Relaxed structures: Nb5Cr

The amount of Zr in Nb5Cr was varied, by putting it in place of one Nb atom (site 2 of 3) in cells of 54, 24 and 12 atoms. In each cell the atoms and the lattice relaxed.

Nb5Cr (Cmmm), relaxed in r2SCAN+rVV10:
{"group": "Cmmm", "cell": {"a": 4.672, "b": 13.367, "c": 3.231}, "sites": [["Cr", "2c", 0, 0.5, 0.5], ["Nb", "2a", 0, 0, 0], ["Nb", "4i", 0, 0.3438, 0], ["Nb", "4j", 0, 0.1653, 0.5]]}

Nb5Cr (Cmmm), relaxed in HSE06:
{"group": "Cmmm", "cell": {"a": 4.742, "b": 13.225, "c": 3.214}, "sites": [["Cr", "2c", 0, 0.5, 0.5], ["Nb", "2a", 0, 0, 0], ["Nb", "4i", 0, 0.3468, 0], ["Nb", "4j", 0, 0.1656, 0.5]]}

Zr substituting for Nb (site 2 of 3) in Nb5Cr (Cmmm), 2.22% Zr, relaxed in r2SCAN:
{"group": "Amm2", "cell": {"a": 9.711, "b": 13.966, "c": 13.546}, "sites": [["Cr", "2b", 0.5, 0, 0.8321], ["Cr", "4c", 0.1726, 0, 0.8384], ["Cr", "4e", 0.5, 0.1671, 0.3328], ["Cr", "8f", 0.1669, 0.167, 0.3335], ["Nb", "2a", 0, 0, 0.3339], ["Nb", "2a", 0, 0, 0.9912], ["Nb", "2b", 0.5, 0, 0.1672], ["Nb", "2b", 0.5, 0, 0.498], ["Nb", "4c", 0.166, 0, 0.1681], ["Nb", "4c", 0.1692, 0, 0.4965], ["Nb", "4c", 0.333, 0, 0.9893], ["Nb", "4c", 0.3336, 0, 0.3324], ["Nb", "4c", 0.3341, 0, 0.676], ["Nb", "4d", 0, 0.1664, 0.1778], ["Nb", "4d", 0, 0.1668, 0.4895], ["Nb", "4d", 0, 0.1671, 0.8345], ["Nb", "4e", 0.5, 0.1664, 0.6667], ["Nb", "4e", 0.5, 0.1671, 0.9977], ["Nb", "8f", 0.1663, 0.1668, 0.9994], ["Nb", "8f", 0.1694, 0.1695, 0.6679], ["Nb", "8f", 0.3335, 0.1667, 0.4891], ["Nb", "8f", 0.3337, 0.1666, 0.833], ["Nb", "8f", 0.3337, 0.1665, 0.1764], ["Zr", "2a", 0, 0, 0.68]]}

Zr substituting for Nb (site 2 of 3) in Nb5Cr (Cmmm), 2.22% Zr, relaxed in PBEsol:
{"group": "Amm2", "cell": {"a": 9.623, "b": 13.734, "c": 13.53}, "sites": [["Cr", "2b", 0.5, 0, 0.8322], ["Cr", "4c", 0.1722, 0, 0.8376], ["Cr", "4e", 0.5, 0.1666, 0.333], ["Cr", "8f", 0.1667, 0.1665, 0.3336], ["Nb", "2a", 0, 0, 0.3338], ["Nb", "2a", 0, 0, 0.992], ["Nb", "2b", 0.5, 0, 0.1669], ["Nb", "2b", 0.5, 0, 0.4985], ["Nb", "4c", 0.1662, 0, 0.1678], ["Nb", "4c", 0.1689, 0, 0.4972], ["Nb", "4c", 0.3331, 0, 0.9906], ["Nb", "4c", 0.3335, 0, 0.3327], ["Nb", "4c", 0.3342, 0, 0.675], ["Nb", "4d", 0, 0.1661, 0.1758], ["Nb", "4d", 0, 0.1667, 0.4913], ["Nb", "4d", 0, 0.1677, 0.8342], ["Nb", "4e", 0.5, 0.1667, 0.6672], ["Nb", "4e", 0.5, 0.1671, 0.9977], ["Nb", "8f", 0.1664, 0.1668, 0.9989], ["Nb", "8f", 0.1691, 0.1696, 0.6681], ["Nb", "8f", 0.3335, 0.1666, 0.491], ["Nb", "8f", 0.3336, 0.1662, 0.1748], ["Nb", "8f", 0.3337, 0.1671, 0.833], ["Zr", "2a", 0, 0, 0.6784]]}

Zr substituting for Nb (site 2 of 3) in Nb5Cr (Cmmm), 2.22% Zr, relaxed in r2SCAN+rVV10:
{"group": "Amm2", "cell": {"a": 9.684, "b": 13.88, "c": 13.554}, "sites": [["Cr", "2b", 0.5, 0, 0.832], ["Cr", "4c", 0.1724, 0, 0.8381], ["Cr", "4e", 0.5, 0.1669, 0.3328], ["Cr", "8f", 0.1669, 0.1669, 0.3336], ["Nb", "2a", 0, 0, 0.334], ["Nb", "2a", 0, 0, 0.9914], ["Nb", "2b", 0.5, 0, 0.1668], ["Nb", "2b", 0.5, 0, 0.4982], ["Nb", "4c", 0.1661, 0, 0.168], ["Nb", "4c", 0.1691, 0, 0.497], ["Nb", "4c", 0.333, 0, 0.9895], ["Nb", "4c", 0.3336, 0, 0.3325], ["Nb", "4c", 0.3341, 0, 0.6758], ["Nb", "4d", 0, 0.1664, 0.1776], ["Nb", "4d", 0, 0.1668, 0.49], ["Nb", "4d", 0, 0.1672, 0.8345], ["Nb", "4e", 0.5, 0.1665, 0.6666], ["Nb", "4e", 0.5, 0.167, 0.9977], ["Nb", "8f", 0.1664, 0.1668, 0.9995], ["Nb", "8f", 0.1693, 0.1696, 0.6678], ["Nb", "8f", 0.3335, 0.1667, 0.4895], ["Nb", "8f", 0.3337, 0.1667, 0.833], ["Nb", "8f", 0.3337, 0.1664, 0.1761], ["Zr", "2a", 0, 0, 0.6799]]}

Zr substituting for Nb (site 2 of 3) in Nb5Cr (Cmmm), 2.22% Zr, relaxed in HSE06:
{"group": "Amm2", "cell": {"a": 9.607, "b": 14.248, "c": 13.322}, "sites": [["Cr", "2b", 0.5, 0, 0.8323], ["Cr", "4c", 0.1733, 0, 0.8384], ["Cr", "4e", 0.5, 0.167, 0.3336], ["Cr", "8f", 0.1668, 0.167, 0.3332], ["Nb", "2a", 0, 0, 0.3334], ["Nb", "2a", 0, 0, 0.9879], ["Nb", "2b", 0.5, 0, 0.1684], ["Nb", "2b", 0.5, 0, 0.4993], ["Nb", "4c", 0.1662, 0, 0.1674], ["Nb", "4c", 0.1695, 0, 0.4961], ["Nb", "4c", 0.3334, 0, 0.986], ["Nb", "4c", 0.3337, 0, 0.6794], ["Nb", "4c", 0.3338, 0, 0.3328], ["Nb", "4d", 0, 0.1663, 0.1807], ["Nb", "4d", 0, 0.1666, 0.4854], ["Nb", "4d", 0, 0.1668, 0.8342], ["Nb", "4e", 0.5, 0.1663, 0.6667], ["Nb", "4e", 0.5, 0.167, 0.998], ["Nb", "8f", 0.1664, 0.1668, 0.9999], ["Nb", "8f", 0.1693, 0.1697, 0.6671], ["Nb", "8f", 0.3335, 0.1667, 0.8333], ["Nb", "8f", 0.3335, 0.1668, 0.4861], ["Nb", "8f", 0.3338, 0.1663, 0.18], ["Zr", "2a", 0, 0, 0.6832]]}

Zr substituting for Nb (site 2 of 3) in Nb5Cr (Cmmm), 5% Zr, relaxed in r2SCAN:
24
Lattice="2.3646 -6.6908 3.2405 2.3646 6.6908 3.2405 -4.7436 0 6.4915" pbc="T T T"
Nb 2.36 -2.095 3.241
Nb -0.004 0.008 3.243
Nb 2.362 6.688 3.245
Nb 0.034 -2.217 4.845
Cr -2.365 0.065 4.8
Nb 2.356 -4.48 4.867
Cr 2.356 -0.003 4.868
Nb 0.001 2.211 4.86
Nb 2.323 4.474 4.882
Nb -0.01 -4.605 6.494
Zr -2.375 -2.059 6.489
Nb 2.361 -2.088 6.484
Nb -0.004 -0.003 6.482
Nb -2.375 2.081 6.489
Nb 2.361 2.065 6.484
Nb -0.002 4.596 6.486
Nb -2.384 -4.523 8.141
Nb 0.031 -2.216 8.136
Cr 2.366 -0.003 8.1
Nb -0.002 2.167 8.077
Nb -2.417 4.475 8.083
Cr -2.386 0.065 8.178
Nb -0.011 -0.001 9.729
Nb -2.376 2.086 9.724

Zr substituting for Nb (site 2 of 3) in Nb5Cr (Cmmm), 5% Zr, relaxed in PBEsol:
24
Lattice="2.3388 -6.6581 3.2137 2.3388 6.6581 3.2137 -4.6664 0 6.4192" pbc="T T T"
Nb 2.335 -2.1 3.216
Nb 0.003 0.006 3.212
Nb 2.336 -4.463 4.823
Nb 0.041 -2.204 4.799
Cr 2.335 -0.001 4.825
Cr -2.325 0.06 4.752
Nb 0.009 2.195 4.814
Nb 2.303 4.454 4.839
Nb 0.004 -4.566 6.427
Zr -2.33 -2.066 6.421
Nb 2.342 -2.097 6.425
Nb 0.011 -0.002 6.42
Nb 4.673 -0.002 6.431
Nb -2.33 2.089 6.421
Nb 2.342 2.074 6.425
Nb 0.009 4.558 6.421
Cr 2.348 -0.001 8.026
Nb 0.011 2.16 8.004
Nb -2.365 4.455 8.004
Nb -2.333 -4.498 8.052
Nb 0.043 -2.203 8.052
Cr -2.336 0.06 8.091
Nb 0.008 0 9.635
Nb -2.326 2.093 9.63

Zr substituting for Nb (site 2 of 3) in Nb5Cr (Cmmm), 5% Zr, relaxed in r2SCAN+rVV10:
24
Lattice="2.3571 -6.6776 3.2331 2.3571 6.6776 3.2331 -4.7234 0 6.4729" pbc="T T T"
Nb 2.353 -2.092 3.232
Nb -0.002 0.008 3.235
Nb 2.355 6.675 3.238
Nb 0.035 -2.213 4.833
Cr -2.355 0.063 4.789
Nb 0.003 2.207 4.847
Nb 2.349 -4.47 4.855
Cr 2.35 -0.002 4.856
Nb 2.318 4.464 4.87
Nb -0.008 -4.593 6.477
Zr -2.364 -2.057 6.471
Nb 2.355 -2.085 6.468
Nb -0.002 -0.003 6.465
Nb -2.364 2.079 6.471
Nb 2.355 2.063 6.468
Nb 0 4.586 6.47
Nb -2.372 -4.512 8.118
Nb 0.033 -2.213 8.113
Cr 2.36 -0.002 8.08
Nb 0.001 2.165 8.057
Nb -2.404 4.465 8.062
Cr -2.373 0.063 8.153
Nb -0.007 -0.001 9.704
Nb -2.363 2.084 9.699

Zr substituting for Nb (site 2 of 3) in Nb5Cr (Cmmm), 5% Zr, relaxed in HSE06 (doubtful: this method may have relaxed the cell to another structure than the given one):
24
Lattice="2.1931 -6.7034 3.1091 2.1931 6.7034 3.1091 -5.0736 0 6.7201" pbc="T T T"
Nb -0.003 0.002 0.006
Nb 2.184 -2.053 3.112
Nb -0.172 0.013 3.235
Nb 2.088 -4.463 4.728
Cr 2.098 -0.002 4.732
Nb 2.083 4.465 4.733
Nb -0.234 -2.238 4.846
Cr -2.613 0.057 4.921
Nb -0.238 2.24 4.85
Nb 2.021 -2.05 6.344
Nb 2.021 2.035 6.344
Nb -0.347 -4.659 6.481
Nb -0.341 0.002 6.463
Nb -0.335 4.65 6.466
Zr -2.709 -2.027 6.595
Nb -2.709 2.039 6.595
Cr 1.945 -0.002 7.956
Nb -0.368 -2.241 8.123
Nb -0.422 2.189 8.06
Nb -2.802 -4.515 8.238
Nb -2.857 4.463 8.175
Cr -2.804 0.057 8.268
Nb -0.516 -0.005 9.704
Nb -2.877 2.044 9.817

Zr substituting for Nb (site 2 of 3) in Nb5Cr (Cmmm), 10% Zr, relaxed in r2SCAN:
12
Lattice="4.7712 0.0006 -3.2506 4.7712 0.0006 3.2506 2.3847 -6.6913 0" pbc="T T T"
Cr 9.542 -6.633 -1.567
Nb 7.155 -4.521 -1.6
Nb 4.772 -2.22 -1.621
Nb 4.765 -4.613 0
Nb 9.545 -4.617 0
Zr 2.384 -2.068 0
Nb 7.159 -2.092 0
Nb 4.778 -0.001 0
Nb 9.537 0 0
Cr 9.542 -6.633 1.567
Nb 7.155 -4.521 1.6
Nb 4.772 -2.22 1.621

Zr substituting for Nb (site 2 of 3) in Nb5Cr (Cmmm), 10% Zr, relaxed in PBEsol:
12
Lattice="4.6869 0.0023 -3.2243 4.6869 0.0023 3.2243 2.3403 -6.668 0" pbc="T T T"
Cr 9.371 -6.611 -1.559
Nb 7.028 -4.504 -1.592
Nb 4.687 -2.206 -1.609
Nb 4.681 -4.58 0
Nb 9.374 -4.581 0
Zr 2.341 -2.079 0
Nb 7.031 -2.101 0
Nb 4.694 0.001 0
Nb 9.367 0.004 0
Cr 9.371 -6.611 1.559
Nb 7.028 -4.504 1.592
Nb 4.687 -2.206 1.609

Zr substituting for Nb (site 2 of 3) in Nb5Cr (Cmmm), 10% Zr, relaxed in r2SCAN+rVV10:
12
Lattice="4.7487 0.0009 -3.2428 4.7487 0.0009 3.2428 2.3731 -6.6809 0" pbc="T T T"
Cr 9.496 -6.623 -1.566
Nb 7.121 -4.512 -1.598
Nb 4.749 -2.217 -1.617
Nb 4.743 -4.604 0
Nb 9.5 -4.606 0
Zr 2.372 -2.067 0
Nb 7.125 -2.09 0
Nb 4.754 -0.001 0
Nb 9.492 0.001 0
Cr 9.496 -6.623 1.566
Nb 7.121 -4.512 1.598
Nb 4.749 -2.217 1.617

Zr substituting for Nb (site 2 of 3) in Nb5Cr (Cmmm), 10% Zr, relaxed in HSE06:
12
Lattice="4.8305 -0.0003 -3.2139 4.8305 -0.0003 3.2139 2.4157 -6.6334 0" pbc="T T T"
Cr 9.661 -6.575 -1.551
Nb 7.244 -4.481 -1.581
Nb 4.833 -2.204 -1.601
Nb 7.257 -6.631 0
Nb 12.065 -6.63 0
Nb 4.827 -4.602 0
Nb 9.666 -4.622 0
Zr 2.413 -2.02 0
Nb 7.248 -2.046 0
Cr 9.661 -6.575 1.551
Nb 7.244 -4.481 1.581
Nb 4.833 -2.204 1.601
